Relaxed structures: ZnSiO3

One point defect at a time was put into ZnSiO3: O vacancy (site 3 of 3); Zn vacancy; O interstitial. The perfect cell has 30 atoms. Its lattice was held, and the atoms relaxed.

ZnSiO3 (C2/m), relaxed in PBEsol:
{"group": "C2/m", "cell": {"a": 16.276, "b": 2.872, "c": 5.396, "beta": 94.16}, "sites": [["O", "4i", 0.0645, 0.5, 0.762], ["O", "4i", 0.1584, 0, 0.0842], ["O", "4i", 0.1851, 0, 0.5951], ["Si", "4i", 0.1157, 0, 0.8037], ["Zn", "4i", 0.1899, 0.5, 0.3158]]}

A neutral O vacancy (site 3 of 3) in ZnSiO3 (C2/m), 30-atom cell, relaxed in PBEsol (doubtful: the result may have an error that comes from the set-up or the analysis):
29
Lattice="-0.9874 -2.8718 5.3049 0.9874 -5.7436 -5.3049 8.0874 1.4359 0.9048" pbc="T T T"
Zn 3.93 -4.673 -3.821
Si 6.992 -4.319 -3.614
O 5.604 -4.337 -2.706
O 3.347 -5.687 -1.902
O 3.358 -2.781 -1.712
Zn 5.286 -5.733 -1.165
Zn 5.264 -2.9 -1.162
O 1.283 -7.132 -1.07
O 1.28 -4.247 -1.016
O 1.294 -1.339 -0.907
Si 2.082 -5.687 -0.827
Si 2.073 -2.806 -0.716
O 5.608 -7.18 0.119
O 5.635 -4.318 0.123
O 5.621 -1.459 0.142
O 2.623 -5.768 0.714
O 2.459 -2.852 0.871
Si 6.005 -4.321 1.704
Si 6.012 -1.448 1.709
O 6.781 -5.762 2.036
O 6.788 -2.887 2.042
O 6.789 -0.004 2.028
Zn 2.701 -4.376 2.094
Zn 2.711 -1.409 2.082
O 4.681 -4.323 2.688
O 4.678 -1.435 2.687
O 2.42 -2.827 3.605
Zn 4.384 -2.898 4.154
Si 1.147 -2.785 4.66

A neutral Zn vacancy in ZnSiO3 (C2/m), 30-atom cell, spin-polarized, relaxed in PBEsol:
29
Lattice="-0.9874 -2.8718 5.3049 0.9874 -5.7436 -5.3049 8.0874 1.4359 0.9048" pbc="T T T"
Si 6.983 -4.3 -3.607
Zn 3.756 -4.324 -3.232
O 5.654 -4.179 -2.663
O 3.191 -5.734 -1.961
O 3.381 -2.864 -1.8
Zn 5.441 -2.975 -1.129
O 1.284 -1.434 -1.077
O 1.258 -7.205 -1.048
O 1.249 -4.284 -1.036
Si 2.034 -5.745 -0.816
Si 2.073 -2.868 -0.784
O 5.577 -7.201 0.138
O 5.667 -1.431 0.078
O 5.462 -4.27 0.217
O 2.592 -0.009 0.74
O 2.493 -5.754 0.759
O 2.515 -2.855 0.787
Si 6.028 -4.298 1.72
Si 6.018 -1.449 1.704
O 6.82 -5.737 1.991
Zn 2.787 -4.319 2.041
O 6.845 -2.87 2.022
O 6.766 -0.006 2.036
Zn 2.742 -1.409 2.096
O 4.659 -1.576 2.583
O 4.735 -4.318 2.807
O 2.399 -2.881 3.477
Zn 4.478 -2.779 4.142
Si 1.095 -2.874 4.5

A neutral O interstitial in ZnSiO3 (C2/m), 30-atom cell, spin-polarized, relaxed in PBEsol:
31
Lattice="-0.9874 -2.8718 5.3049 0.9874 -5.7436 -5.3049 8.0874 1.4359 0.9048" pbc="T T T"
Si 6.961 -4.306 -3.569
O 2.097 -5.79 -3.382
Zn 3.581 -4.34 -3.244
O 5.606 -4.303 -2.618
O 3.349 -2.872 -1.808
O 3.431 -5.738 -1.591
O 1.241 -7.202 -1.069
Zn 5.419 -5.742 -1.135
O 1.23 -4.297 -1.102
Zn 5.289 -2.88 -1.127
O 1.263 -1.412 -1.065
Si 1.991 -5.741 -0.771
Si 2.042 -2.87 -0.813
O 5.649 -7.179 0.149
O 5.595 -1.441 0.15
O 5.629 -4.305 0.161
O 2.899 0.026 0.574
O 2.516 -2.874 0.725
O 2.32 -5.755 0.809
Si 5.991 -4.305 1.741
Si 5.958 -1.439 1.728
Zn 2.748 -4.315 2.005
Zn 2.648 -1.407 1.987
O 6.754 -5.744 2.073
O 6.758 -2.862 2.068
O 6.732 -0.007 2.075
O 4.651 -4.305 2.706
O 4.616 -1.438 2.692
O 2.361 -2.862 3.394
Zn 4.289 -2.865 4.185
Si 1.103 -2.865 4.444
